Relaxed structures from a DFT study of interstitial Li in HfO2 (P21/c)

They can include metastable forms and reference structures, such as a clean host or a free molecule. Learned potentials proposed many of the starting structures, and made any amorphous part.

A periodic cell (Hf24LiO48, charge +1), relaxed in r2SCAN:
73
Lattice="5.9776 -5.1817 -5.2301 5.9776 5.1817 -5.2301 3.3847 0 10.4407" pbc="T T T"
O 8.487 0.885 -7.022
Hf 10.18 -0.219 -6.734
Hf 7.311 -2.801 -6.324
Hf 7.334 2.403 -6.316
O 9.027 -1.734 -6.026
O 10.859 1.252 -5.329
O 11.345 -1.271 -5.112
O 6.25 -1.247 -5.146
O 6.238 3.945 -5.101
O 8.031 -3.475 -4.396
O 8.084 1.754 -4.424
Hf 9.814 2.793 -4.151
Hf 9.788 -2.351 -4.125
Hf 6.928 0.225 -3.747
Hf 12.009 0.21 -3.701
Hf 6.761 -4.974 -3.621
O 8.632 -0.845 -3.444
O 5.34 1.326 -2.756
O 5.268 -3.836 -2.7
O 10.434 1.332 -2.729
O 5.871 -1.379 -2.572
O 10.924 -1.338 -2.502
O 5.786 3.839 -2.484
O 7.598 -4.352 -1.782
O 7.611 0.844 -1.812
O 12.742 0.858 -1.811
Hf 4.373 -0.25 -1.676
O 2.544 0.825 -1.742
Hf 9.354 -0.212 -1.527
Hf 14.457 -0.218 -1.542
Hf 6.474 -2.813 -1.07
Hf 6.459 2.366 -1.083
O 8.18 3.434 -0.851
O 8.199 -1.746 -0.831
O 3.08 -1.635 -0.786
O 4.812 1.196 -0.12
O 9.992 1.256 -0.126
O 5.414 -1.265 0.07
O 10.496 -1.253 0.104
Li 2.905 0.219 0.175
O 7.198 -3.452 0.817
O 7.166 1.736 0.795
O 12.306 1.728 0.786
Hf 8.927 -2.374 1.076
Hf 8.916 2.802 1.069
Hf 6.033 0.205 1.525
Hf 11.135 0.221 1.51
O 2.634 -0.806 1.744
O 7.757 -0.853 1.779
O 12.861 -0.857 1.796
O 7.753 4.314 1.791
O 9.587 -3.845 2.499
O 4.442 1.336 2.493
O 9.567 1.346 2.479
O 4.928 -1.337 2.703
O 10.062 -1.335 2.706
O 10.063 3.852 2.718
O 6.759 0.864 3.411
Hf 3.368 -0.209 3.692
Hf 8.493 -0.203 3.675
Hf 5.591 -2.808 4.129
Hf 5.586 2.369 4.136
O 7.318 -1.729 4.38
O 7.316 3.447 4.408
O 9.121 -3.927 5.114
O 4.019 1.249 5.109
O 9.157 1.272 5.086
O 4.503 -1.254 5.333
O 6.326 1.721 6.043
Hf 8.057 -2.389 6.251
Hf 8.035 2.806 6.288
Hf 5.157 0.205 6.757
O 6.894 -0.874 6.982

A periodic cell (Hf24LiO48, charge -1), relaxed in r2SCAN:
73
Lattice="5.9776 -5.1817 -5.2301 5.9776 5.1817 -5.2301 3.3847 0 10.4407" pbc="T T T"
O 8.449 0.847 -7.005
Hf 10.176 -0.215 -6.728
Hf 7.304 -2.826 -6.319
Hf 7.323 2.402 -6.295
O 9.042 -1.766 -6.061
O 10.84 1.244 -5.315
O 6.237 -1.256 -5.172
O 11.347 -1.257 -5.111
O 6.16 3.914 -5.086
O 8.039 -3.44 -4.402
O 8.044 1.786 -4.395
Hf 9.802 2.814 -4.165
Hf 9.773 -2.36 -4.144
Hf 6.896 0.225 -3.75
Hf 11.996 0.216 -3.697
Hf 6.747 -4.963 -3.638
O 8.655 -0.803 -3.474
O 5.335 1.346 -2.759
O 5.209 -3.852 -2.69
O 10.434 1.345 -2.726
O 5.961 -1.363 -2.611
O 10.915 -1.342 -2.499
O 5.758 3.834 -2.476
O 7.563 -4.352 -1.789
O 7.6 0.843 -1.81
O 12.737 0.857 -1.806
Hf 4.39 -0.281 -1.658
O 2.551 0.802 -1.744
Hf 9.33 -0.217 -1.541
Hf 14.466 -0.231 -1.533
Hf 6.41 -2.796 -1.093
Hf 6.444 2.37 -1.095
O 8.19 -1.752 -0.841
O 3.053 -1.687 -0.795
O 8.172 3.438 -0.843
O 4.884 1.231 -0.148
O 9.979 1.252 -0.132
O 5.479 -1.273 0.088
O 10.482 -1.253 0.103
Li 2.786 0.156 0.123
O 7.188 -3.465 0.815
O 7.177 1.735 0.798
O 12.283 1.735 0.795
Hf 8.901 -2.377 1.063
Hf 8.905 2.799 1.069
Hf 5.986 0.214 1.508
Hf 11.124 0.218 1.513
O 2.603 -0.796 1.744
O 7.737 -0.858 1.773
O 12.841 -0.859 1.793
O 7.747 4.31 1.799
O 9.579 -3.852 2.495
O 4.401 1.338 2.496
O 9.549 1.339 2.47
O 4.91 -1.331 2.712
O 10.043 -1.348 2.696
O 10.072 3.844 2.714
O 6.738 0.863 3.401
Hf 3.331 -0.201 3.683
Hf 8.477 -0.216 3.664
Hf 5.58 -2.808 4.13
Hf 5.569 2.366 4.131
O 7.294 -1.723 4.382
O 7.282 3.447 4.402
O 9.058 -3.921 5.109
O 4 1.245 5.107
O 9.122 1.251 5.08
O 4.497 -1.255 5.336
O 6.31 1.714 6.033
Hf 8.074 -2.396 6.272
Hf 8.02 2.796 6.303
Hf 5.162 0.192 6.767
O 6.91 -0.865 6.985

A periodic cell (Hf24LiO48, atomic moments summing to 0.8 μB), relaxed in r2SCAN:
73
Lattice="5.9776 -5.1817 -5.2301 5.9776 5.1817 -5.2301 3.3847 0 10.4407" pbc="T T T"
O 8.478 0.871 -7.015
Hf 10.19 -0.217 -6.736
Hf 7.317 -2.806 -6.321
Hf 7.338 2.404 -6.309
O 9.046 -1.747 -6.041
O 10.859 1.248 -5.325
O 6.254 -1.249 -5.155
O 11.356 -1.264 -5.114
O 6.216 3.935 -5.101
O 8.035 -3.449 -4.394
O 8.068 1.774 -4.41
Hf 9.788 -2.351 -4.131
Hf 9.815 2.797 -4.148
Hf 6.921 0.227 -3.743
Hf 12.005 0.21 -3.701
Hf 6.765 -4.971 -3.63
O 8.648 -0.82 -3.454
O 5.334 1.334 -2.76
O 5.25 -3.834 -2.697
O 10.439 1.334 -2.726
O 5.904 -1.371 -2.578
O 10.926 -1.339 -2.498
O 5.782 3.832 -2.484
O 7.588 -4.354 -1.783
O 7.605 0.84 -1.806
O 12.747 0.858 -1.811
Hf 4.379 -0.261 -1.671
O 2.548 0.821 -1.746
Hf 9.343 -0.213 -1.532
Hf 14.464 -0.224 -1.539
Hf 6.455 -2.811 -1.078
Hf 6.446 2.366 -1.086
O 8.18 3.428 -0.851
O 8.199 -1.753 -0.836
O 3.079 -1.646 -0.784
O 4.826 1.2 -0.126
O 9.993 1.256 -0.127
O 5.433 -1.268 0.086
O 10.493 -1.253 0.105
Li 2.903 0.227 0.188
O 7.195 -3.453 0.818
O 7.167 1.738 0.797
O 12.305 1.731 0.79
Hf 8.92 -2.375 1.073
Hf 8.912 2.8 1.066
Hf 6.018 0.208 1.52
Hf 11.139 0.221 1.512
O 2.638 -0.8 1.747
O 7.756 -0.852 1.776
O 12.861 -0.855 1.792
O 7.755 4.313 1.791
O 9.589 -3.845 2.496
O 4.43 1.335 2.499
O 9.565 1.345 2.474
O 4.932 -1.338 2.712
O 10.062 -1.336 2.704
O 10.07 3.851 2.716
O 6.758 0.863 3.41
Hf 3.359 -0.21 3.692
Hf 8.494 -0.207 3.673
Hf 5.593 -2.809 4.13
Hf 5.582 2.367 4.135
O 7.317 -1.729 4.379
O 7.307 3.446 4.404
O 9.105 -3.926 5.107
O 4.017 1.246 5.113
O 9.151 1.268 5.08
O 4.503 -1.253 5.335
O 6.325 1.72 6.039
Hf 8.076 -2.392 6.258
Hf 8.041 2.803 6.292
Hf 5.163 0.203 6.76
O 6.907 -0.871 6.982

A periodic cell (Hf24LiO48, charge +1), relaxed in r2SCAN:
73
Lattice="5.9776 -5.1817 -5.2301 5.9776 5.1817 -5.2301 3.3847 0 10.4407" pbc="T T T"
O 8.493 0.857 -7.042
Hf 10.21 -0.227 -6.764
Hf 7.3 -2.804 -6.314
Hf 7.32 2.366 -6.321
O 9.043 -1.738 -6.043
O 10.853 1.253 -5.363
O 6.232 -1.253 -5.112
O 11.369 -1.266 -5.099
O 6.214 3.92 -5.127
O 8.036 -3.454 -4.416
O 8.046 1.718 -4.426
Hf 9.749 -2.394 -4.16
Hf 9.76 2.8 -4.163
Hf 6.884 0.205 -3.705
Hf 11.978 0.269 -3.743
O 8.628 -0.865 -3.428
O 10.424 1.322 -2.755
O 5.305 -3.852 -2.74
O 5.321 1.331 -2.737
O 10.979 -1.39 -2.508
O 5.807 -1.34 -2.51
O 5.805 3.836 -2.504
O 7.61 -4.334 -1.809
O 7.629 0.848 -1.795
O 2.503 0.858 -1.783
O 12.749 0.868 -1.846
Hf 4.229 -0.221 -1.534
Hf 9.347 -0.232 -1.549
Hf 14.453 -0.223 -1.54
Hf 6.452 -2.807 -1.114
Hf 6.457 2.369 -1.103
O 3.053 -1.731 -0.816
O 8.188 -1.746 -0.825
O 8.194 3.429 -0.834
O 4.892 1.247 -0.112
O 10.009 1.247 -0.146
O 5.362 -1.266 0.092
O 10.465 -1.27 0.124
O 7.175 -3.441 0.797
O 12.303 1.723 0.777
O 7.193 1.751 0.832
Hf 9.025 2.788 1.012
Hf 8.883 -2.369 1.106
Hf 0.89 0.207 1.519
Hf 5.984 0.18 1.514
Hf 11.15 0.207 1.517
O 2.618 -0.871 1.791
O 7.714 -0.856 1.799
O 12.856 -0.881 1.78
O 7.75 4.284 1.771
Li 6.676 2.89 2.17
O 9.549 -3.846 2.506
O 4.426 1.319 2.509
O 9.573 1.339 2.467
O 4.936 -1.341 2.702
O 10.032 -1.325 2.725
O 10.052 3.841 2.704
O 6.753 0.953 3.38
Hf 3.347 -0.227 3.675
Hf 8.468 -0.194 3.684
Hf 5.612 -2.81 4.108
Hf 5.489 2.331 4.27
O 7.304 -1.701 4.4
O 7.269 3.432 4.376
O 9.118 -3.933 5.095
O 9.122 1.255 5.089
O 3.966 1.215 5.156
O 4.54 -1.255 5.313
O 6.321 1.702 6.059
Hf 8.047 -2.376 6.296
Hf 8.053 2.796 6.291
Hf 5.146 0.195 6.785
O 6.871 -0.876 7.027

A periodic cell (Hf24LiO48, charge +1), relaxed in r2SCAN:
73
Lattice="5.9776 -5.1817 -5.2301 5.9776 5.1817 -5.2301 3.3847 0 10.4407" pbc="T T T"
O 8.47 0.892 -7.062
Hf 10.182 -0.192 -6.795
Hf 7.291 -2.788 -6.345
Hf 7.305 2.403 -6.34
O 9.016 -1.706 -6.078
O 10.85 1.289 -5.388
O 11.336 -1.234 -5.165
O 6.221 -1.23 -5.144
O 6.229 3.945 -5.143
O 8.026 -3.422 -4.442
O 8.047 1.764 -4.426
Hf 9.746 -2.35 -4.194
Hf 9.766 2.838 -4.184
Hf 12.011 0.238 -3.758
Hf 6.878 0.234 -3.738
O 8.617 -0.819 -3.477
O 5.299 -3.826 -2.767
O 10.431 1.362 -2.782
O 5.316 1.358 -2.745
O 10.945 -1.323 -2.561
O 5.802 -1.312 -2.521
O 5.782 3.872 -2.539
O 12.727 0.886 -1.858
O 7.596 -4.316 -1.832
O 7.613 0.843 -1.801
O 2.483 0.879 -1.821
Hf 4.201 -0.184 -1.563
Hf 9.451 -0.184 -1.633
Hf 14.447 -0.199 -1.568
Hf 6.426 -2.83 -1.146
Hf 6.402 2.419 -1.124
O 8.175 -1.678 -0.866
O 3.074 -1.711 -0.83
O 8.134 3.453 -0.842
Li 7.189 -0.236 -0.363
O 9.99 1.262 -0.167
O 4.834 1.289 -0.122
O 5.431 -1.178 0.083
O 10.479 -1.235 0.062
O 7.195 -3.442 0.749
O 7.169 1.638 0.733
O 12.294 1.75 0.765
Hf 8.884 2.798 1.043
Hf 8.897 -2.356 1.057
Hf 0.892 0.23 1.486
Hf 11.126 0.241 1.484
Hf 5.895 0.272 1.642
O 7.689 -0.829 1.734
O 2.629 -0.831 1.775
O 12.835 -0.844 1.762
O 7.723 4.306 1.762
O 9.54 -3.827 2.462
O 9.544 1.348 2.451
O 4.379 1.391 2.526
O 4.907 -1.307 2.721
O 10.019 -1.317 2.678
O 10.035 3.859 2.692
O 6.743 0.908 3.419
Hf 3.321 -0.209 3.703
Hf 8.476 -0.189 3.653
Hf 5.592 -2.784 4.115
Hf 5.567 2.411 4.152
O 7.297 -1.693 4.374
O 7.294 3.484 4.395
O 9.111 -3.908 5.069
O 3.996 1.266 5.103
O 9.127 1.277 5.069
O 4.47 -1.252 5.319
O 6.311 1.746 6.02
Hf 8.038 -2.347 6.272
Hf 8.034 2.83 6.274
Hf 5.13 0.227 6.725
O 6.865 -0.844 6.996

A periodic cell (Hf48LiO96, charge +1), relaxed in r2SCAN:
145
Lattice="-4.249 10.3634 -5.2171 -4.249 -10.3634 -5.2171 -6.8419 0 10.4537" pbc="T T T"
Hf -7.734 0.221 -8.835
O -8.705 -1.326 -7.702
O -6.857 -4.312 -7.024
O -6.897 0.86 -6.999
Hf -10.289 -0.216 -6.714
Hf -8.028 -2.811 -6.304
Hf -8.041 2.398 -6.285
O -6.309 -1.723 -6.051
O -6.311 3.465 -6.025
O -4.508 -9.101 -5.309
O -4.489 -3.926 -5.337
O -9.601 1.258 -5.321
O -4.493 1.258 -5.342
O -4.475 6.453 -5.332
O -9.118 -1.258 -5.117
O -7.296 -3.457 -4.412
O -7.285 1.739 -4.408
O -7.298 6.903 -4.405
Hf -10.67 -2.415 -4.16
Hf -5.594 -7.542 -4.134
Hf -5.568 -2.378 -4.143
Hf -5.562 2.814 -4.132
Hf -5.589 7.985 -4.13
Hf -8.469 -4.974 -3.69
Hf -3.36 -4.96 -3.692
Hf -8.426 0.215 -3.726
Hf -3.354 0.215 -3.695
Hf -8.47 5.396 -3.684
Hf -3.348 5.405 -3.693
O -6.751 -6.045 -3.411
O -11.841 -0.891 -3.431
O -6.725 -0.86 -3.431
O -6.748 4.313 -3.413
O -4.971 -9.006 -2.693
O -10.035 -3.861 -2.718
O -4.926 -3.846 -2.726
O -10.018 1.313 -2.731
O -4.923 1.336 -2.723
O -4.921 6.519 -2.724
O -4.439 -6.512 -2.491
O -9.491 -1.379 -2.541
O -4.434 -1.336 -2.494
O -9.559 3.83 -2.48
O -4.437 3.85 -2.491
O -7.724 -4.331 -1.796
O -2.614 -4.309 -1.8
O -7.739 0.85 -1.799
O -2.613 0.87 -1.801
O -7.731 6.043 -1.795
Hf -10.982 -0.26 -1.652
O -12.81 0.828 -1.723
Hf -6.005 -5.4 -1.517
Hf -6.004 -0.22 -1.52
Hf -6.012 4.957 -1.525
Hf -8.876 -2.832 -1.073
Hf -3.791 -2.806 -1.084
Hf -8.902 2.366 -1.074
Hf -3.793 2.373 -1.081
Hf -8.912 7.547 -1.076
O -7.183 -6.911 -0.793
O -7.168 -1.736 -0.806
O -2.066 -1.727 -0.802
O -12.286 -1.631 -0.763
O -7.192 3.448 -0.803
O -2.074 3.465 -0.806
O -7.185 8.619 -0.81
O -10.471 -3.922 -0.101
O -5.354 -3.929 -0.11
O -10.543 1.202 -0.109
O -5.366 1.253 -0.111
O -10.472 6.427 -0.099
O -5.348 6.43 -0.121
O -9.986 -6.438 0.132
O -4.875 -6.44 0.127
O -9.951 -1.271 0.093
O -4.869 -1.257 0.123
O -9.989 3.911 0.136
O -4.885 3.92 0.122
Li -12.442 0.222 0.198
O -8.162 -8.652 0.84
O -8.15 -3.473 0.817
O -13.257 -3.44 0.827
O -13.293 1.704 0.848
O -8.187 1.72 0.808
O -3.057 1.728 0.814
O -8.153 6.892 0.808
Hf -6.447 -7.558 1.091
Hf -11.529 -2.394 1.098
Hf -6.435 -2.379 1.094
Hf -11.55 2.846 1.12
Hf -6.448 2.801 1.095
Hf -9.329 -4.973 1.542
Hf -9.326 0.203 1.537
Hf -4.227 0.217 1.531
Hf -9.33 5.404 1.543
O -7.617 -6.059 1.82
O -7.616 -0.875 1.814
O -2.498 -0.856 1.808
O -12.729 -0.803 1.761
O -12.729 4.321 1.826
O -7.621 4.307 1.819
O -5.791 -3.857 2.504
O -10.895 -3.85 2.507
O -10.91 1.344 2.499
O -5.801 1.332 2.504
O -10.894 6.524 2.516
O -10.417 -6.522 2.745
O -10.437 -1.338 2.721
O -5.307 -1.34 2.737
O -5.306 3.839 2.735
O -10.418 3.857 2.743
O -10.41 9.033 2.755
O -8.59 -4.319 3.433
O -8.599 0.86 3.425
O -3.501 0.859 3.437
O -8.575 6.079 3.431
Hf -11.986 -5.398 3.709
Hf -6.877 -5.406 3.707
Hf -11.991 -0.2 3.706
Hf -6.871 -0.219 3.711
Hf -11.984 4.98 3.719
Hf -6.871 4.961 3.705
Hf -9.762 -2.809 4.15
Hf -9.762 2.376 4.147
Hf -9.776 -7.979 4.15
Hf -4.662 2.373 4.152
Hf -9.752 7.574 4.157
O -8.057 -6.909 4.441
O -8.045 -1.726 4.427
O -8.046 3.458 4.427
O -6.222 1.249 5.128
O -10.848 -6.441 5.35
O -10.848 -1.25 5.338
O -5.733 -1.258 5.358
O -10.844 3.936 5.352
O -10.847 9.125 5.371
O -9.026 -3.457 6.042
O -9.024 1.725 6.04
Hf -7.307 -2.375 6.323
Hf -7.304 2.806 6.319
Hf -5.084 0.206 6.774
O -8.472 -0.864 7.043
O -8.474 4.319 7.033
O -6.632 1.336 7.745
Hf -7.743 -0.215 8.939

A periodic cell (Hf48LiO96, charge +1), relaxed in r2SCAN:
145
Lattice="-4.249 10.3634 -5.2171 -4.249 -10.3634 -5.2171 -6.8419 0 10.4537" pbc="T T T"
Hf -7.606 0.22 -8.907
O -8.688 -1.335 -7.703
O -6.862 -4.311 -7.014
O -6.883 0.862 -6.999
Hf -10.257 -0.215 -6.733
Hf -8.047 -2.814 -6.295
Hf -8.041 2.379 -6.286
O -6.327 -1.735 -6.017
O -6.314 3.458 -6.015
O -4.492 -9.106 -5.333
O -4.487 -3.922 -5.336
O -9.604 1.252 -5.315
O -4.493 1.259 -5.311
O -4.477 6.444 -5.332
O -9.119 -1.258 -5.085
O -7.3 -3.466 -4.403
O -7.299 1.723 -4.382
O -7.288 6.9 -4.404
Hf -5.569 -7.558 -4.127
Hf -10.691 -2.376 -4.122
Hf -5.572 -2.394 -4.139
Hf -5.582 2.812 -4.122
Hf -5.569 7.991 -4.128
Hf -8.468 -4.983 -3.697
Hf -3.356 -4.962 -3.693
Hf -8.461 0.204 -3.686
Hf -3.326 0.217 -3.71
Hf -8.469 5.401 -3.685
Hf -3.35 5.407 -3.685
O -6.747 -6.055 -3.411
O -11.854 -0.86 -3.399
O -6.719 -0.861 -3.422
O -6.755 4.313 -3.404
O -4.927 -9.028 -2.716
O -10.036 -3.859 -2.718
O -4.922 -3.851 -2.719
O -10.016 1.34 -2.698
O -4.909 1.326 -2.724
O -4.925 6.514 -2.718
O -4.435 -6.517 -2.485
O -4.396 -1.353 -2.51
O -9.539 -1.342 -2.464
O -4.441 3.846 -2.486
O -9.559 3.854 -2.482
O -7.723 -4.324 -1.803
O -2.61 -4.318 -1.799
O -12.838 0.876 -1.789
O -2.614 0.858 -1.8
O -7.731 6.046 -1.791
O -7.722 0.816 -1.75
Hf -5.884 -0.218 -1.579
Hf -6 -5.404 -1.518
Hf -11.134 -0.202 -1.513
Hf -6.014 4.96 -1.519
Hf -8.908 -2.863 -1.097
Hf -3.769 -2.82 -1.075
Hf -8.927 2.402 -1.075
Hf -3.771 2.38 -1.081
Hf -8.899 7.557 -1.076
O -7.179 -6.905 -0.799
O -12.266 -1.719 -0.781
O -7.172 -1.7 -0.819
O -2.057 -1.727 -0.805
O -7.197 3.444 -0.799
O -2.063 3.462 -0.805
O -7.18 8.639 -0.795
Li -8.152 -0.262 -0.311
O -10.467 -3.913 -0.111
O -5.357 -3.921 -0.108
O -5.35 1.243 -0.127
O -10.494 1.269 -0.075
O -10.467 6.439 -0.104
O -5.359 6.428 -0.109
O -9.982 -6.429 0.126
O -4.872 -6.436 0.125
O -4.86 -1.261 0.101
O -9.909 -1.203 0.135
O -9.981 3.922 0.127
O -4.887 3.91 0.121
O -8.158 -8.639 0.816
O -8.146 -3.463 0.796
O -13.261 -3.446 0.83
O -8.158 1.619 0.778
O -13.282 1.734 0.831
O -3.044 1.727 0.81
O -8.156 6.903 0.817
Hf -6.443 -7.553 1.092
Hf -11.55 -2.364 1.101
Hf -6.435 -2.378 1.094
Hf -11.574 2.828 1.1
Hf -6.451 2.786 1.084
Hf -9.329 -4.96 1.537
Hf -4.211 0.217 1.522
Hf -9.332 5.402 1.539
Hf -9.446 0.258 1.683
O -7.616 -6.046 1.812
O -12.715 -0.851 1.826
O -2.5 -0.869 1.808
O -7.649 -0.846 1.773
O -12.728 4.329 1.822
O -7.632 4.278 1.814
O -10.895 -3.83 2.506
O -5.79 -3.839 2.497
O -5.793 1.329 2.489
O -10.897 6.524 2.509
O -10.953 1.376 2.565
O -10.413 -6.507 2.739
O -5.318 -1.335 2.718
O -5.31 3.838 2.726
O -10.418 3.861 2.745
O -10.403 9.033 2.74
O -10.434 -1.315 2.76
O -8.587 -4.303 3.423
O -3.482 0.865 3.418
O -8.583 6.056 3.425
O -8.603 0.896 3.46
Hf -11.983 -5.394 3.712
Hf -6.877 -5.388 3.702
Hf -6.866 -0.211 3.693
Hf -11.984 4.974 3.716
Hf -6.877 4.954 3.699
Hf -12.023 -0.214 3.751
Hf -4.649 2.375 4.137
Hf -9.756 7.562 4.149
Hf -9.769 -7.983 4.151
Hf -9.759 -2.803 4.154
Hf -9.785 2.414 4.187
O -8.052 -6.891 4.427
O -8.044 -1.71 4.413
O -8.053 3.471 4.438
O -6.221 1.258 5.105
O -5.732 -1.25 5.335
O -10.848 -6.434 5.353
O -10.853 -1.257 5.351
O -10.856 3.934 5.364
O -10.838 9.111 5.355
O -9.021 -3.453 6.038
O -9.021 1.743 6.055
Hf -7.295 -2.372 6.312
Hf -7.294 2.816 6.321
Hf -5.085 0.221 6.749
O -8.457 -0.86 7.028
O -8.474 4.321 7.039
O -6.648 1.341 7.724
Hf -7.728 -0.217 8.931

A periodic cell (Hf24LiO48, charge +1), relaxed in r2SCAN:
73
Lattice="5.9776 -5.1817 -5.2301 5.9776 5.1817 -5.2301 3.3847 0 10.4407" pbc="T T T"
O 8.462 0.859 -7.062
Hf 10.173 -0.221 -6.798
Hf 7.306 -2.822 -6.36
Hf 7.298 2.378 -6.362
O 9.038 -1.747 -6.077
O 10.804 1.225 -5.336
O 11.359 -1.254 -5.161
O 6.205 3.906 -5.151
O 6.251 -1.288 -5.085
O 8.031 1.745 -4.457
O 8.057 -3.46 -4.443
Hf 9.855 -2.392 -4.221
Hf 9.743 2.814 -4.151
Hf 6.848 0.297 -3.753
Hf 11.971 0.198 -3.701
O 8.568 -0.908 -3.469
Li 7.357 -2.241 -3.309
O 5.286 -3.85 -2.751
O 5.29 1.336 -2.768
O 10.395 1.332 -2.751
O 5.83 -1.373 -2.517
O 10.888 -1.34 -2.546
O 5.781 3.847 -2.541
O 7.606 -4.237 -1.879
O 7.618 0.884 -1.866
O 2.501 0.853 -1.828
O 12.713 0.861 -1.827
Hf 4.216 -0.227 -1.562
Hf 9.312 -0.227 -1.556
Hf 14.434 -0.222 -1.569
Hf 6.452 2.379 -1.129
Hf 6.368 -2.841 -1.001
O 3.051 -1.733 -0.84
O 8.118 -1.73 -0.846
O 8.147 3.483 -0.843
O 4.877 1.248 -0.159
O 9.96 1.248 -0.155
O 5.339 -1.265 0.105
O 10.45 -1.263 0.071
O 7.171 -3.478 0.806
O 7.174 1.721 0.763
O 12.259 1.721 0.769
Hf 8.899 -2.383 1.048
Hf 8.893 2.807 1.049
Hf 0.858 0.168 1.493
Hf 6.02 0.208 1.5
Hf 11.094 0.208 1.484
O 2.587 -0.865 1.78
O 7.725 -0.878 1.773
O 12.822 -0.868 1.757
O 7.714 4.302 1.783
O 9.549 -3.854 2.455
O 4.445 1.335 2.454
O 9.537 1.332 2.457
O 4.903 -1.33 2.703
O 10.031 -1.344 2.698
O 10.036 3.845 2.685
O 6.749 0.859 3.385
Hf 3.336 -0.197 3.662
Hf 8.46 -0.227 3.664
Hf 5.547 -2.81 4.102
Hf 5.568 2.364 4.103
O 7.295 -1.737 4.382
O 7.278 3.453 4.379
O 9.129 -3.938 5.077
O 9.111 1.246 5.063
O 3.99 1.255 5.073
O 4.484 -1.257 5.306
O 6.301 1.713 5.993
Hf 7.98 -2.392 6.264
Hf 8.003 2.808 6.263
Hf 5.132 0.206 6.713
O 6.871 -0.867 6.997

A periodic cell (Hf24LiO48, charge +1), relaxed in HSE06:
73
Lattice="5.9776 -5.1817 -5.2301 5.9776 5.1817 -5.2301 3.3847 0 10.4407" pbc="T T T"
O 8.487 0.887 -7.026
Hf 10.181 -0.217 -6.735
Hf 7.312 -2.798 -6.325
Hf 7.332 2.403 -6.316
O 9.028 -1.733 -6.024
O 10.86 1.253 -5.328
O 11.342 -1.272 -5.114
O 6.248 -1.248 -5.147
O 6.236 3.945 -5.102
O 8.036 -3.481 -4.402
O 8.083 1.755 -4.427
Hf 9.79 -2.35 -4.125
Hf 9.813 2.791 -4.147
Hf 6.929 0.226 -3.746
Hf 12.008 0.209 -3.701
Hf 6.76 -4.975 -3.622
O 8.632 -0.847 -3.443
O 5.339 1.326 -2.756
O 5.272 -3.837 -2.699
O 10.436 1.332 -2.727
O 5.868 -1.373 -2.57
O 10.92 -1.337 -2.503
O 5.784 3.84 -2.486
O 7.598 -4.35 -1.786
O 7.608 0.844 -1.813
O 12.742 0.86 -1.816
Hf 4.376 -0.251 -1.672
O 2.547 0.827 -1.744
Hf 9.35 -0.21 -1.526
Hf 14.456 -0.218 -1.542
Hf 6.473 -2.813 -1.071
Hf 6.458 2.366 -1.083
O 8.199 -1.748 -0.828
O 3.076 -1.629 -0.78
O 8.179 3.434 -0.849
O 4.811 1.198 -0.118
O 9.993 1.256 -0.124
O 5.411 -1.269 0.072
O 10.493 -1.254 0.102
Li 2.908 0.22 0.179
O 7.199 -3.454 0.814
O 7.165 1.735 0.792
O 12.306 1.728 0.783
Hf 8.928 -2.376 1.077
Hf 8.915 2.801 1.068
Hf 6.033 0.204 1.521
Hf 11.136 0.219 1.509
O 2.633 -0.804 1.744
O 7.757 -0.854 1.781
O 12.861 -0.859 1.799
O 7.753 4.313 1.792
O 9.591 -3.847 2.502
O 4.444 1.335 2.494
O 9.569 1.345 2.479
O 4.926 -1.336 2.702
O 10.061 -1.333 2.705
O 10.06 3.853 2.716
O 6.759 0.863 3.408
Hf 3.368 -0.209 3.693
Hf 8.494 -0.202 3.675
Hf 5.59 -2.808 4.128
Hf 5.586 2.371 4.135
O 7.319 -1.729 4.382
O 7.315 3.447 4.409
O 9.124 -3.926 5.115
O 4.022 1.248 5.11
O 9.158 1.272 5.087
O 4.502 -1.254 5.33
O 6.326 1.72 6.041
Hf 8.059 -2.391 6.253
Hf 8.036 2.806 6.287
Hf 5.156 0.203 6.756
O 6.897 -0.875 6.988

A periodic cell (Hf24LiO48, net moment 1 μB), relaxed in HSE06:
73
Lattice="5.9776 -5.1817 -5.2301 5.9776 5.1817 -5.2301 3.3847 0 10.4407" pbc="T T T"
O 8.476 0.874 -7.02
Hf 10.182 -0.215 -6.735
Hf 7.321 -2.812 -6.337
Hf 7.337 2.405 -6.297
O 9.04 -1.747 -6.039
O 10.833 1.251 -5.321
O 6.252 -1.252 -5.179
O 11.348 -1.267 -5.114
O 6.215 3.94 -5.091
O 8.052 -3.479 -4.414
O 8.076 1.766 -4.411
Hf 9.794 -2.349 -4.132
Hf 9.801 2.798 -4.142
Hf 6.91 0.224 -3.746
Hf 12.006 0.219 -3.704
Hf 6.771 -4.964 -3.626
O 8.67 -0.814 -3.467
O 5.257 -3.874 -2.711
O 5.341 1.34 -2.746
O 10.445 1.342 -2.72
O 6.024 -1.356 -2.647
O 10.93 -1.339 -2.502
O 5.788 3.842 -2.484
O 7.581 -4.339 -1.788
O 7.616 0.852 -1.81
O 12.745 0.864 -1.813
Hf 4.411 -0.339 -1.691
O 2.537 0.805 -1.745
Hf 9.346 -0.215 -1.535
Hf 14.456 -0.22 -1.538
Hf 6.406 -2.782 -1.093
Hf 6.443 2.355 -1.086
O 8.185 -1.73 -0.827
O 8.174 3.437 -0.842
O 3.022 -1.631 -0.737
O 4.833 1.194 -0.109
O 9.994 1.256 -0.124
O 5.423 -1.267 0.115
O 10.49 -1.253 0.098
Li 2.924 0.219 0.152
O 7.189 -3.458 0.806
O 7.173 1.732 0.796
O 12.308 1.724 0.789
Hf 8.907 -2.377 1.061
Hf 8.914 2.801 1.072
Hf 6.022 0.213 1.528
Hf 11.132 0.217 1.51
O 7.748 -0.858 1.788
O 12.854 -0.865 1.801
O 2.639 -0.787 1.753
O 7.749 4.312 1.798
O 9.58 -3.849 2.497
O 4.439 1.342 2.503
O 9.564 1.338 2.476
O 4.913 -1.326 2.723
O 10.059 -1.343 2.69
O 10.054 3.846 2.721
O 6.76 0.866 3.415
Hf 3.347 -0.198 3.703
Hf 8.497 -0.212 3.674
Hf 5.589 -2.801 4.136
Hf 5.586 2.371 4.14
O 7.314 -1.729 4.388
O 7.31 3.45 4.413
O 9.131 -3.926 5.114
O 4.019 1.25 5.115
O 9.146 1.267 5.088
O 4.5 -1.254 5.343
O 6.323 1.722 6.043
Hf 8.074 -2.393 6.272
Hf 8.041 2.8 6.302
Hf 5.165 0.204 6.772
O 6.912 -0.868 6.967
